Relaxed structures: Sn3GeSi2

In Sn3GeSi2, every Ge atom was replaced by C or Pb. Each began in the structure of Sn3GeSi2, and the atoms and the lattice relaxed within its symmetry.

Sn3GeSi2 (Imm2), relaxed in r2SCAN (our DFT code):
{"group": "Imm2", "cell": {"a": 4.251, "b": 4.28, "c": 18.248}, "sites": [["Ge", "2b", 0, 0.5, 0.5928], ["Si", "2a", 0, 0, 0.164], ["Si", "2a", 0, 0, 0.829], ["Sn", "2a", 0, 0, 0.5079], ["Sn", "2b", 0, 0.5, 0.2462], ["Sn", "2b", 0, 0.5, 0.9102]]}

Sn3GeSi2 (Imm2), relaxed in PBEsol (our DFT code):
{"group": "Imm2", "cell": {"a": 4.237, "b": 4.269, "c": 18.19}, "sites": [["Ge", "2a", 0, 0, 0.593], ["Si", "2b", 0, 0.5, 0.1639], ["Si", "2b", 0, 0.5, 0.8289], ["Sn", "2a", 0, 0, 0.246], ["Sn", "2a", 0, 0, 0.9101], ["Sn", "2b", 0, 0.5, 0.5081]]}

Sn3GeSi2 (Imm2), relaxed in optB88-vdW (VASP):
{"group": "Imm2", "cell": {"a": 4.302, "b": 4.333, "c": 18.482}, "sites": [["Ge", "2b", 0, 0.5, 0.5929], ["Si", "2a", 0, 0, 0.1643], ["Si", "2a", 0, 0, 0.8289], ["Sn", "2a", 0, 0, 0.5076], ["Sn", "2b", 0, 0.5, 0.2462], ["Sn", "2b", 0, 0.5, 0.9101]]}

Sn3GeSi2 (Imm2), relaxed in SG4 (VASP):
{"group": "Imm2", "cell": {"a": 4.223, "b": 4.257, "c": 18.144}, "sites": [["Ge", "2a", 0, 0, 0.5933], ["Si", "2b", 0, 0.5, 0.1639], ["Si", "2b", 0, 0.5, 0.8288], ["Sn", "2a", 0, 0, 0.2459], ["Sn", "2a", 0, 0, 0.9098], ["Sn", "2b", 0, 0.5, 0.5083]]}

Sn3GeSi2 (Imm2), relaxed in r2SCAN+rVV10 (our DFT code):
{"group": "Imm2", "cell": {"a": 4.235, "b": 4.265, "c": 18.183}, "sites": [["Ge", "2a", 0, 0, 0.5928], ["Si", "2b", 0, 0.5, 0.1639], ["Si", "2b", 0, 0.5, 0.829], ["Sn", "2a", 0, 0, 0.2461], ["Sn", "2a", 0, 0, 0.9103], ["Sn", "2b", 0, 0.5, 0.5079]]}

Sn3GeSi2 (Imm2), relaxed in HSE06 (our DFT code):
{"group": "Imm2", "cell": {"a": 4.248, "b": 4.278, "c": 18.206}, "sites": [["Ge", "2a", 0, 0, 0.5926], ["Si", "2b", 0, 0.5, 0.1641], ["Si", "2b", 0, 0.5, 0.829], ["Sn", "2a", 0, 0, 0.2463], ["Sn", "2a", 0, 0, 0.9103], ["Sn", "2b", 0, 0.5, 0.5076]]}

Sn3GeSi2 (Imm2), relaxed in HISS (our DFT code):
{"group": "Imm2", "cell": {"a": 4.222, "b": 4.251, "c": 18.099}, "sites": [["Ge", "2a", 0, 0, 0.5924], ["Si", "2b", 0, 0.5, 0.1641], ["Si", "2b", 0, 0.5, 0.8291], ["Sn", "2a", 0, 0, 0.2464], ["Sn", "2a", 0, 0, 0.9104], ["Sn", "2b", 0, 0.5, 0.5076]]}

Sn3GeSi2 (Imm2), relaxed in LDA (CP2K):
{"group": "Imm2", "cell": {"a": 4.184, "b": 4.207, "c": 17.887}, "sites": [["Ge", "2b", 0, 0.5, 0.5922], ["Si", "2a", 0, 0, 0.164], ["Si", "2a", 0, 0, 0.8293], ["Sn", "2a", 0, 0, 0.5072], ["Sn", "2b", 0, 0.5, 0.2464], ["Sn", "2b", 0, 0.5, 0.911]]}

Sn3CSi2 (Imm2), unstable to distortion according to a learned potential, relaxed in PBEsol (our DFT code):
{"group": "Imm2", "cell": {"a": 3.145, "b": 3.779, "c": 23.247}, "sites": [["C", "2a", 0, 0, 0.6083], ["Si", "2b", 0, 0.5, 0.1485], ["Si", "2b", 0, 0.5, 0.8189], ["Sn", "2a", 0, 0, 0.2282], ["Sn", "2a", 0, 0, 0.8984], ["Sn", "2b", 0, 0.5, 0.5476]]}

Sn3CSi2 (Imm2), unstable to distortion according to a learned potential, relaxed in optB88-vdW (VASP):
{"group": "Imm2", "cell": {"a": 3.194, "b": 3.874, "c": 23.568}, "sites": [["C", "2a", 0, 0, 0.6099], ["Si", "2b", 0, 0.5, 0.149], ["Si", "2b", 0, 0.5, 0.8183], ["Sn", "2a", 0, 0, 0.2278], ["Sn", "2a", 0, 0, 0.8967], ["Sn", "2b", 0, 0.5, 0.5483]]}

Sn3CSi2 (Imm2), unstable to distortion according to a learned potential, relaxed in SG4 (VASP) (doubtful: it relaxed to a cell whose proportions differ from the given one's by over 8%):
{"group": "Imm2", "cell": {"a": 3.123, "b": 3.487, "c": 23.692}, "sites": [["C", "2a", 0, 0, 0.6048], ["Si", "2b", 0, 0.5, 0.1443], ["Si", "2b", 0, 0.5, 0.8204], ["Sn", "2a", 0, 0, 0.2296], ["Sn", "2a", 0, 0, 0.9091], ["Sn", "2b", 0, 0.5, 0.5419]]}

Sn3CSi2 (Imm2), unstable to distortion according to a learned potential, relaxed in r2SCAN+rVV10 (our DFT code):
{"group": "Imm2", "cell": {"a": 3.15, "b": 3.83, "c": 23.49}, "sites": [["C", "2b", 0, 0.5, 0.6109], ["Si", "2a", 0, 0, 0.1507], ["Si", "2a", 0, 0, 0.8168], ["Sn", "2a", 0, 0, 0.5507], ["Sn", "2b", 0, 0.5, 0.2276], ["Sn", "2b", 0, 0.5, 0.8934]]}

Sn3CSi2 (Imm2), unstable to distortion according to a learned potential, relaxed in HSE06 (our DFT code):
{"group": "Imm2", "cell": {"a": 3.09, "b": 3.996, "c": 23.816}, "sites": [["C", "2b", 0, 0.5, 0.6126], ["Si", "2a", 0, 0, 0.1532], ["Si", "2a", 0, 0, 0.8163], ["Sn", "2a", 0, 0, 0.556], ["Sn", "2b", 0, 0.5, 0.224], ["Sn", "2b", 0, 0.5, 0.8878]]}

Sn3CSi2 (Imm2), unstable to distortion according to a learned potential, relaxed in HISS (our DFT code):
{"group": "Imm2", "cell": {"a": 3.078, "b": 3.971, "c": 23.728}, "sites": [["C", "2b", 0, 0.5, 0.6129], ["Si", "2a", 0, 0, 0.1534], ["Si", "2a", 0, 0, 0.816], ["Sn", "2a", 0, 0, 0.5562], ["Sn", "2b", 0, 0.5, 0.2242], ["Sn", "2b", 0, 0.5, 0.8873]]}

Sn3PbSi2 (Imm2), relaxed in PBEsol (our DFT code):
{"group": "Imm2", "cell": {"a": 4.374, "b": 4.416, "c": 18.854}, "sites": [["Pb", "2a", 0, 0, 0.9066], ["Si", "2b", 0, 0.5, 0.1715], ["Si", "2b", 0, 0.5, 0.826], ["Sn", "2a", 0, 0, 0.2483], ["Sn", "2a", 0, 0, 0.594], ["Sn", "2b", 0, 0.5, 0.5035]]}

Sn3PbSi2 (Imm2), relaxed in optB88-vdW (VASP):
{"group": "Imm2", "cell": {"a": 4.434, "b": 4.488, "c": 19.195}, "sites": [["Pb", "2b", 0, 0.5, 0.9071], ["Si", "2a", 0, 0, 0.1715], ["Si", "2a", 0, 0, 0.8255], ["Sn", "2a", 0, 0, 0.504], ["Sn", "2b", 0, 0.5, 0.248], ["Sn", "2b", 0, 0.5, 0.5939]]}

Sn3PbSi2 (Imm2), relaxed in SG4 (VASP):
{"group": "Imm2", "cell": {"a": 4.36, "b": 4.405, "c": 18.808}, "sites": [["Pb", "2a", 0, 0, 0.9063], ["Si", "2b", 0, 0.5, 0.1717], ["Si", "2b", 0, 0.5, 0.8258], ["Sn", "2a", 0, 0, 0.2483], ["Sn", "2a", 0, 0, 0.5943], ["Sn", "2b", 0, 0.5, 0.5036]]}

Sn3PbSi2 (Imm2), relaxed in r2SCAN+rVV10 (our DFT code):
{"group": "Imm2", "cell": {"a": 4.378, "b": 4.409, "c": 18.814}, "sites": [["Pb", "2a", 0, 0, 0.907], ["Si", "2b", 0, 0.5, 0.1713], ["Si", "2b", 0, 0.5, 0.8261], ["Sn", "2a", 0, 0, 0.2485], ["Sn", "2a", 0, 0, 0.5938], ["Sn", "2b", 0, 0.5, 0.5033]]}

Sn3PbSi2 (Imm2), relaxed in HSE06 (our DFT code):
{"group": "Imm2", "cell": {"a": 4.398, "b": 4.418, "c": 18.806}, "sites": [["Pb", "2b", 0, 0.5, 0.9072], ["Si", "2a", 0, 0, 0.1712], ["Si", "2a", 0, 0, 0.8262], ["Sn", "2a", 0, 0, 0.5029], ["Sn", "2b", 0, 0.5, 0.2487], ["Sn", "2b", 0, 0.5, 0.5937]]}

Sn3PbSi2 (Imm2), relaxed in HISS (our DFT code):
{"group": "Imm2", "cell": {"a": 4.37, "b": 4.387, "c": 18.671}, "sites": [["Pb", "2a", 0, 0, 0.9074], ["Si", "2b", 0, 0.5, 0.1711], ["Si", "2b", 0, 0.5, 0.8265], ["Sn", "2a", 0, 0, 0.2488], ["Sn", "2a", 0, 0, 0.5934], ["Sn", "2b", 0, 0.5, 0.5027]]}

Sn3PbSi2 (Imm2), relaxed in LDA (CP2K):
{"group": "Imm2", "cell": {"a": 4.313, "b": 4.331, "c": 18.421}, "sites": [["Pb", "2b", 0, 0.5, 0.9081], ["Si", "2a", 0, 0, 0.1709], ["Si", "2a", 0, 0, 0.8272], ["Sn", "2a", 0, 0, 0.5023], ["Sn", "2b", 0, 0.5, 0.249], ["Sn", "2b", 0, 0.5, 0.5926]]}

Sn3PbSi2 (Imm2), held on the lattice of Sn3GeSi2, relaxed in r2SCAN (our DFT code):
{"group": "Imm2", "cell": {"a": 4.251, "b": 4.28, "c": 18.247}, "sites": [["Pb", "2b", 0, 0.5, 0.5929], ["Si", "2a", 0, 0, 0.1742], ["Si", "2a", 0, 0, 0.829], ["Sn", "2a", 0, 0, 0.4974], ["Sn", "2b", 0, 0.5, 0.251], ["Sn", "2b", 0, 0.5, 0.9055]]}

Sn3PbSi2 (Imm2), held on the lattice of Sn3GeSi2, relaxed in PBEsol (our DFT code):
{"group": "Imm2", "cell": {"a": 4.237, "b": 4.269, "c": 18.19}, "sites": [["Pb", "2b", 0, 0.5, 0.5931], ["Si", "2a", 0, 0, 0.1744], ["Si", "2a", 0, 0, 0.8289], ["Sn", "2a", 0, 0, 0.4974], ["Sn", "2b", 0, 0.5, 0.251], ["Sn", "2b", 0, 0.5, 0.9052]]}

Sn3PbSi2 (Imm2), held on the lattice of Sn3GeSi2, relaxed in optB88-vdW (VASP):
{"group": "Imm2", "cell": {"a": 4.303, "b": 4.333, "c": 18.482}, "sites": [["Pb", "2a", 0, 0, 0.5924], ["Si", "2b", 0, 0.5, 0.1748], ["Si", "2b", 0, 0.5, 0.829], ["Sn", "2a", 0, 0, 0.2513], ["Sn", "2a", 0, 0, 0.9054], ["Sn", "2b", 0, 0.5, 0.4971]]}

Sn3PbSi2 (Imm2), held on the lattice of Sn3GeSi2, relaxed in SG4 (VASP):
{"group": "Imm2", "cell": {"a": 4.223, "b": 4.257, "c": 18.144}, "sites": [["Pb", "2b", 0, 0.5, 0.5933], ["Si", "2a", 0, 0, 0.1746], ["Si", "2a", 0, 0, 0.8288], ["Sn", "2a", 0, 0, 0.4974], ["Sn", "2b", 0, 0.5, 0.251], ["Sn", "2b", 0, 0.5, 0.9048]]}

Sn3PbSi2 (Imm2), held on the lattice of Sn3GeSi2, relaxed in r2SCAN+rVV10 (our DFT code):
{"group": "Imm2", "cell": {"a": 4.234, "b": 4.265, "c": 18.184}, "sites": [["Pb", "2b", 0, 0.5, 0.5929], ["Si", "2a", 0, 0, 0.1742], ["Si", "2a", 0, 0, 0.829], ["Sn", "2a", 0, 0, 0.4975], ["Sn", "2b", 0, 0.5, 0.2509], ["Sn", "2b", 0, 0.5, 0.9055]]}

Sn3PbSi2 (Imm2), held on the lattice of Sn3GeSi2, relaxed in HSE06 (our DFT code):
{"group": "Imm2", "cell": {"a": 4.248, "b": 4.278, "c": 18.207}, "sites": [["Pb", "2b", 0, 0.5, 0.5929], ["Si", "2a", 0, 0, 0.174], ["Si", "2a", 0, 0, 0.829], ["Sn", "2a", 0, 0, 0.4976], ["Sn", "2b", 0, 0.5, 0.2509], ["Sn", "2b", 0, 0.5, 0.9056]]}

Sn3PbSi2 (Imm2), held on the lattice of Sn3GeSi2, relaxed in HISS (our DFT code):
{"group": "Imm2", "cell": {"a": 4.223, "b": 4.251, "c": 18.097}, "sites": [["Pb", "2b", 0, 0.5, 0.5927], ["Si", "2a", 0, 0, 0.1737], ["Si", "2a", 0, 0, 0.8291], ["Sn", "2a", 0, 0, 0.4978], ["Sn", "2b", 0, 0.5, 0.2508], ["Sn", "2b", 0, 0.5, 0.9059]]}
